Relaxed structures: Pb3Sn2Se2Te3

Films of Pb3Sn2Se2Te3 with (010) faces were cut to different thicknesses. Each has the bulk's composition, and bare surfaces. Indices refer to the conventional cell of the ordered crystal (Imm2). The in-plane lattice was held at the bulk's, and all atoms relaxed.

The (010) surface of Pb3Sn2Se2Te3 (Imm2), 6.3 Å film, relaxed in PBEsol (VASP):
20
Lattice="22.0973 0 0 0 4.4084 0 0 0 16.1372" pbc="T T F"
Te 2.227 2.204 6.232
Te 6.699 2.204 6.423
Pb 22.037 0 6.495
Te 15.403 2.204 6.564
Se 19.841 2.204 6.618
Sn 4.506 0 6.665
Pb 17.767 0 6.724
Sn 8.978 0 6.827
Se 10.973 2.204 6.845
Pb 13.105 0 6.916
Pb 2.056 2.204 9.221
Se 22.022 0 9.292
Sn 20.026 2.204 9.31
Pb 6.718 2.204 9.414
Se 8.792 0 9.519
Sn 15.554 2.204 9.472
Te 4.354 0 9.573
Pb 10.989 2.204 9.642
Te 17.748 0 9.715
Te 13.275 0 9.905

The (010) surface of Pb3Sn2Se2Te3 (Imm2), 9.4 Å film, relaxed in PBEsol (VASP):
30
Lattice="22.0973 0 0 0 4.4084 0 0 0 19.2744" pbc="T T F"
Pb 13.222 0 6.548
Te 2.156 2.204 6.46
Te 6.634 2.204 6.463
Te 15.381 2.204 6.546
Sn 4.573 0 6.626
Pb 17.916 0 6.562
Pb 0.009 0 6.707
Se 10.876 2.204 6.66
Se 19.818 2.204 6.726
Sn 9.063 0 6.787
Te 4.346 0 9.637
Se 8.796 0 9.637
Te 13.229 0 9.637
Te 17.645 0 9.637
Se 21.941 0 9.637
Pb 2.049 2.204 9.637
Pb 6.714 2.204 9.637
Pb 10.989 2.204 9.637
Sn 15.479 2.204 9.637
Sn 19.925 2.204 9.637
Sn 9.063 0 12.488
Se 19.818 2.204 12.549
Pb 0.009 0 12.568
Sn 4.573 0 12.648
Se 10.876 2.204 12.615
Pb 13.222 0 12.726
Pb 17.916 0 12.712
Te 15.381 2.204 12.728
Te 2.156 2.204 12.815
Te 6.634 2.204 12.811

The (010) surface of Pb3Sn2Se2Te3 (Imm2), 12.5 Å film, relaxed in PBEsol (VASP):
40
Lattice="22.0973 0 0 0 4.4084 0 0 0 22.4116" pbc="T T F"
Te 2.226 2.204 6.278
Te 6.699 2.204 6.364
Te 15.42 2.204 6.496
Sn 4.511 0 6.638
Pb 17.787 0 6.618
Pb 22.062 0 6.643
Pb 13.077 0 6.707
Se 19.867 2.204 6.715
Sn 8.956 0 6.835
Se 10.958 2.204 6.763
Pb 2.082 2.204 9.363
Se 22.031 0 9.501
Pb 6.727 2.204 9.456
Sn 15.511 2.204 9.47
Sn 19.996 2.204 9.463
Te 4.39 0 9.601
Se 8.814 0 9.593
Te 17.722 0 9.648
Pb 10.959 2.204 9.647
Te 13.274 0 9.73
Te 2.226 2.204 12.681
Pb 22.008 0 12.765
Te 6.674 2.204 12.764
Te 15.439 2.204 12.811
Se 19.863 2.204 12.819
Sn 4.463 0 12.941
Sn 8.947 0 12.949
Se 10.983 2.204 12.911
Pb 13.13 0 13.048
Pb 17.776 0 12.955
Se 22.006 0 15.648
Sn 20.004 2.204 15.576
Se 8.819 0 15.697
Pb 2.028 2.204 15.705
Pb 6.739 2.204 15.793
Pb 11.013 2.204 15.769
Sn 15.56 2.204 15.774
Te 4.371 0 15.915
Te 17.747 0 16.048
Te 13.274 0 16.133
